Relaxed structures: RbAuHgS2

In RbAuHgS2, one S atom in 12 was replaced by N, As or Se. All runs used one cell of 30 atoms, in which the atoms and the lattice relaxed.

RbAuHgS2 (P-1), relaxed in PBEsol:
{"group": "P-1", "cell": {"a": 5.728, "b": 6.899, "c": 7.252, "alpha": 73.39, "beta": 89.99, "gamma": 89.99}, "sites": [["Au", "1e", 0.5, 0.5, 0], ["Au", "1h", 0.5, 0.5, 0.5], ["Hg", "2i", 0.0165, 0.4999, 0.25], ["Rb", "2i", 0.2861, 0, 0.75], ["S", "2i", 0.1974, 0.7267, 0.4439], ["S", "2i", 0.1975, 0.2733, 0.0559]]}

RbAuHgS2 (P-1), relaxed in r2SCAN:
{"group": "P-1", "cell": {"a": 5.795, "b": 7.005, "c": 7.306, "alpha": 73.51, "beta": 89.99, "gamma": 89.99}, "sites": [["Au", "1e", 0.5, 0.5, 0], ["Au", "1h", 0.5, 0.5, 0.5], ["Hg", "2i", 0.0113, 0.4999, 0.25], ["Rb", "2i", 0.2864, 0, 0.75], ["S", "2i", 0.199, 0.7246, 0.4429], ["S", "2i", 0.1991, 0.2754, 0.057]]}

RbAuHgS2 (P-1), relaxed in HSE06:
{"group": "P-1", "cell": {"a": 5.938, "b": 7.018, "c": 7.316, "alpha": 105.64, "beta": 90.02, "gamma": 90.0}, "sites": [["Au", "1e", 0.5, 0.5, 0], ["Au", "1h", 0.5, 0.5, 0.5], ["Hg", "2i", 0.0088, 0.4998, 0.2499], ["Rb", "2i", 0.2812, 0, 0.75], ["S", "2i", 0.1991, 0.2845, 0.4477], ["S", "2i", 0.1991, 0.7155, 0.0526]]}

N substituting for S in RbAuHgS2 (P-1), 1 in 12, spin-polarized, relaxed in PBEsol:
30
Lattice="6.7874 5.685 -0.0699 2.0741 -5.7074 -6.9362 -4.8091 5.7757 -6.9305" pbc="T T T"
Hg 0.155 0.323 -12.141
Rb 3.665 4.357 -11.969
N -1.467 0.94 -10.73
Au -0.297 -2.804 -10.373
Au -0.471 2.636 -10.445
S 0.834 4.498 -10.108
S 1.1 -1.046 -10.011
Rb 2.559 7.359 -8.842
Hg -0.89 0.118 -8.723
Rb 2.545 1.652 -8.692
Hg -0.985 5.593 -8.697
S 4.05 -1.154 -7.386
S 3.971 4.602 -7.437
S -2.892 4.612 -7.302
Au 5.443 2.896 -7.027
Au -1.36 8.607 -7.012
Au -1.444 2.892 -6.861
S 6.88 1.167 -6.565
S 0.058 6.847 -6.63
S 0.044 1.172 -6.526
Hg 4.918 0.109 -5.259
Hg 4.871 5.783 -5.284
Rb 1.56 -1.585 -5.241
Rb 1.484 4.114 -5.248
S 2.962 1.132 -3.899
S 2.98 6.847 -3.878
Au 4.416 2.856 -3.52
S 5.868 4.589 -3.159
Hg 3.927 5.59 -1.777
Rb 0.504 1.643 -1.74

N substituting for S in RbAuHgS2 (P-1), 1 in 12, spin-polarized, relaxed in r2SCAN:
30
Lattice="6.8552 5.7626 -0.0354 2.0649 -5.7928 -7.0159 -4.886 5.8458 -7.0262" pbc="T T T"
Hg -0.029 0.346 -12.344
Rb 3.602 4.247 -12.185
N -1.493 0.95 -10.786
Au -0.528 2.668 -10.498
S 0.817 4.533 -10.189
S 1.044 -1.076 -10.13
Rb 2.603 7.417 -8.993
Hg -0.939 -0.179 -8.807
Rb 2.523 1.668 -8.779
Hg -1.013 5.738 -8.811
S 4.079 -1.15 -7.453
S -2.954 4.681 -7.452
S 3.993 4.623 -7.449
Au 5.469 2.903 -6.992
Au -1.486 2.954 -7.03
S -0.006 6.954 -6.691
S -0.01 1.22 -6.644
S 6.946 1.179 -6.564
Rb 1.551 -1.558 -5.292
Hg 4.967 0.034 -5.277
Rb 1.452 4.172 -5.301
Hg 4.952 5.958 -5.289
S 3.012 1.179 -3.945
S 2.992 6.938 -3.904
Au 4.467 2.919 -3.559
Au -2.417 2.938 -3.519
S 5.91 4.667 -3.152
Rb 0.504 1.704 -1.768
Hg 3.989 5.71 -1.754
Au 3.468 2.889 -0.06

As substituting for S in RbAuHgS2 (P-1), 1 in 12, spin-polarized, relaxed in PBEsol:
30
Lattice="6.8781 5.7289 -0.039 2.0593 -5.7407 -7.0431 -4.8191 5.7176 -6.9752" pbc="T T T"
Hg 0.126 0.234 -12.373
Rb 3.567 3.896 -12.415
As -1.884 0.987 -10.986
Au -0.396 2.831 -10.592
Au -0.311 -2.803 -10.5
S 1.13 4.549 -10.182
S 1.066 -1.038 -10.118
Hg 6.042 -0.009 -8.784
Hg -0.926 5.33 -8.846
Rb 2.495 7.298 -8.774
Hg -0.883 0.204 -8.721
Rb 2.586 1.668 -8.735
S -2.873 4.473 -7.47
S 4.139 -1.131 -7.442
S 4.075 4.584 -7.369
Au 5.548 2.869 -7.035
Au -1.42 2.804 -6.894
S 0.031 6.719 -6.755
S 7.002 1.144 -6.622
S 0.094 1.12 -6.504
Rb 1.547 -1.548 -5.287
Hg 5.014 0.119 -5.299
Hg 4.946 5.73 -5.253
Rb 1.525 4.103 -5.21
S 3.081 1.121 -3.915
S 3.071 6.922 -3.872
Au 4.472 2.878 -3.46
S 5.907 4.629 -3.1
Rb 0.552 1.626 -1.744
Au 3.48 2.814 -0.14

As substituting for S in RbAuHgS2 (P-1), 1 in 12, spin-polarized, relaxed in r2SCAN:
30
Lattice="6.9748 5.7893 -0.0078 2.0519 -5.7966 -7.1459 -4.9092 5.7658 -7.1023" pbc="T T T"
Hg 0.083 0.245 -12.589
Rb 3.573 3.94 -12.602
As -1.866 0.965 -11.1
Au -0.375 -2.841 -10.651
Au -0.419 2.851 -10.736
S 1.09 4.607 -10.349
S 1.028 -1.085 -10.24
Hg -0.98 5.416 -9.005
Hg 6.083 -0.013 -8.901
Rb 2.505 7.386 -8.9
Hg -0.893 0.134 -8.811
Rb 2.585 1.703 -8.837
S -2.923 4.514 -7.628
S 4.162 -1.154 -7.542
S 4.085 4.639 -7.435
Au 5.579 2.916 -7.116
Au -1.462 2.841 -7.024
S 0.007 6.791 -6.857
S 7.043 1.172 -6.728
S 0.042 1.138 -6.6
Rb 1.542 -1.579 -5.365
Hg 5.053 0.108 -5.381
Rb 1.516 4.133 -5.274
Hg 4.971 5.784 -5.3
S 3.103 1.141 -3.988
S 3.09 7 -3.899
Au 4.517 2.897 -3.527
S 5.955 4.66 -3.14
Rb 0.552 1.644 -1.781
Au 3.534 2.848 -0.124

As substituting for S in RbAuHgS2 (P-1), 1 in 12, spin-polarized, relaxed in HSE06:
30
Lattice="6.97 5.9118 0.0258 2.0186 -5.9226 -7.1815 -4.9772 5.9321 -7.2135" pbc="T T T"
Hg -0.066 0.269 -12.771
Rb 3.519 4.076 -12.668
As -1.885 1.025 -11.154
Au -0.482 2.943 -10.812
Au -0.459 -2.868 -10.731
S 0.978 4.745 -10.476
S 0.878 -1.049 -10.359
Hg -1.041 5.659 -9.121
Rb 2.426 7.571 -8.987
Hg -0.969 0.012 -8.861
Hg 6.023 -0.026 -8.934
Rb 2.51 1.751 -8.904
S -2.919 4.641 -7.727
S 4.16 -1.185 -7.543
S 4.082 4.765 -7.421
Au -1.49 2.927 -7.17
Au 5.52 2.99 -7.115
S -0.102 6.994 -6.967
S 6.94 1.203 -6.784
S -0.051 1.187 -6.696
Rb 1.51 -1.562 -5.398
Hg 5.054 0.055 -5.39
Rb 1.451 4.295 -5.329
Hg 4.958 5.995 -5.302
S 3.129 1.148 -3.992
S 3.102 7.164 -3.882
Au 4.489 2.955 -3.569
S 5.869 4.76 -3.174
Rb 0.532 1.623 -1.801
Au 3.524 2.912 -0.089

Se substituting for S in RbAuHgS2 (P-1), 1 in 12, relaxed in PBEsol:
30
Lattice="6.9074 5.7626 -0.0243 2.054 -5.7761 -6.9728 -4.855 5.7509 -6.9168" pbc="T T T"
Au 0.646 2.846 -13.897
Rb 3.566 4.029 -12.22
Se -1.881 1.159 -10.868
Au -0.331 2.95 -10.44
Au 6.523 2.856 -10.436
S 1.067 -1.175 -10.02
S 1.142 4.655 -10.021
Hg -0.899 -0.088 -8.674
Rb 2.565 1.631 -8.698
Hg -0.881 5.628 -8.688
Rb 2.525 7.4 -8.632
S 4.078 -1.149 -7.356
S -2.851 4.578 -7.352
S 4.064 4.602 -7.332
Au -1.393 2.856 -6.955
Au 5.512 2.864 -6.968
S 0.052 1.127 -6.55
S 6.965 1.13 -6.601
S 0.019 6.866 -6.554
Rb 1.516 -1.59 -5.246
Hg 5.011 0.089 -5.237
Rb 1.545 4.099 -5.197
Hg -1.898 5.744 -5.207
Hg 4.982 5.847 -5.224
S 3.056 1.136 -3.88
S 3.023 6.902 -3.875
Au 4.486 2.883 -3.487
S 5.918 4.628 -3.098
Rb 0.529 1.632 -1.722
Hg 3.968 5.684 -1.745

Se substituting for S in RbAuHgS2 (P-1), 1 in 12, relaxed in r2SCAN:
30
Lattice="7.0183 5.8224 -0.0101 2.071 -5.8342 -7.0273 -4.9502 5.8139 -6.9913" pbc="T T T"
Rb 3.596 4.074 -12.324
Se -1.923 1.173 -10.969
Au 6.606 2.891 -10.513
Au -0.361 2.97 -10.537
S 1.047 -1.19 -10.102
S 1.11 4.693 -10.11
Hg -0.93 -0.056 -8.751
Rb 2.588 1.656 -8.766
Hg -0.916 5.715 -8.768
Rb 2.548 7.489 -8.704
S 4.138 -1.173 -7.415
S -2.892 4.623 -7.425
S 4.125 4.65 -7.392
Au -1.431 2.888 -7.013
Au 5.581 2.901 -7.024
Au -1.447 8.713 -6.992
S 0.022 1.148 -6.601
S 7.037 1.153 -6.646
S -0.007 6.951 -6.61
Rb 1.528 -1.611 -5.288
Hg 5.079 0.076 -5.274
Hg -1.933 5.796 -5.256
Hg 5.046 5.884 -5.259
Rb 1.559 4.141 -5.237
S 3.109 1.155 -3.912
S 3.08 6.985 -3.905
Au 4.549 2.911 -3.508
S 5.99 4.667 -3.109
Hg 4.021 5.754 -1.756
Rb 0.531 1.656 -1.737

Se substituting for S in RbAuHgS2 (P-1), 1 in 12, relaxed in HSE06:
30
Lattice="7.0351 5.9732 0.0442 2.0149 -5.978 -7.0555 -5.0067 5.9524 -7.0711" pbc="T T T"
Au 0.522 2.954 -14.1
Rb 3.52 4.209 -12.361
Se -1.963 1.209 -11.02
Au -0.443 3.042 -10.596
Au 6.539 2.966 -10.537
S 0.909 -1.219 -10.203
S 0.983 4.808 -10.191
Hg -1.003 -0.059 -8.816
Rb 2.524 1.667 -8.799
Hg -0.98 5.886 -8.827
Rb 2.487 7.648 -8.741
S -2.882 4.732 -7.457
S 4.141 -1.195 -7.394
S 4.131 4.767 -7.377
Au -1.477 2.948 -7.068
Au 5.538 2.976 -7.021
S -0.081 1.157 -6.676
S 6.943 1.184 -6.663
S -0.099 7.13 -6.681
Rb 1.495 -1.62 -5.299
Hg 5.048 0.058 -5.265
Rb 1.523 4.277 -5.261
Hg -1.976 5.945 -5.309
Hg 5.02 6.012 -5.253
S 3.136 1.187 -3.881
S 3.118 7.159 -3.873
Au 4.528 2.984 -3.496
S 5.922 4.78 -3.113
Rb 0.516 1.665 -1.739
Hg 4.022 5.92 -1.732
